Relaxed structures: BiSbSTe2

Sheets with different numbers of (0001) layers were taken from layered BiSbSTe2, stacked as in the bulk. Indices refer to the conventional cell of the ordered crystal (R3m). Each sheet stands free in vacuum, and its atoms and in-plane lattice relaxed.

A sheet of BiSbSTe2 (R3m), 1 layer, relaxed in PBE+D3(BJ) (VASP):
5
Lattice="4.1836 0 0 -2.0918 3.6231 0 0 0 20.2068" pbc="T T F"
S 2.092 1.208 6.494
Bi 0 2.415 7.827
Te 0 0 9.97
Sb 2.092 1.208 11.976
Te 0 2.415 13.728

A sheet of BiSbSTe2 (R3m), 2 layers, relaxed in PBE+D3(BJ) (VASP):
10
Lattice="4.1953 0 0 -2.0976 3.6332 0 0 0 29.8207" pbc="T T F"
S 2.098 1.211 6.446
Bi 0 2.422 7.769
Te 0 0 9.911
Sb 2.098 1.211 11.915
Te 0 2.422 13.66
S 0 0 16.17
Bi 2.098 1.211 17.52
Te 0 2.422 19.637
Sb 0 0 21.644
Te 2.098 1.211 23.387

A sheet of BiSbSTe2 (R3m), 3 layers, relaxed in PBE+D3(BJ) (VASP):
15
Lattice="4.2024 0 0 -2.1012 3.6394 0 0 0 39.4346" pbc="T T F"
S 2.101 1.213 6.439
Bi 0 2.426 7.758
Te 0 0 9.896
Sb 2.101 1.213 11.9
Te 0 2.426 13.64
S 0 0 16.12
Bi 2.101 1.213 17.467
Te 0 2.426 19.575
Sb 0 0 21.587
Te 2.101 1.213 23.322
S 0 2.426 25.806
Bi 0 0 27.155
Te 2.101 1.213 29.259
Sb 0 2.426 31.266
Te 0 0 32.999
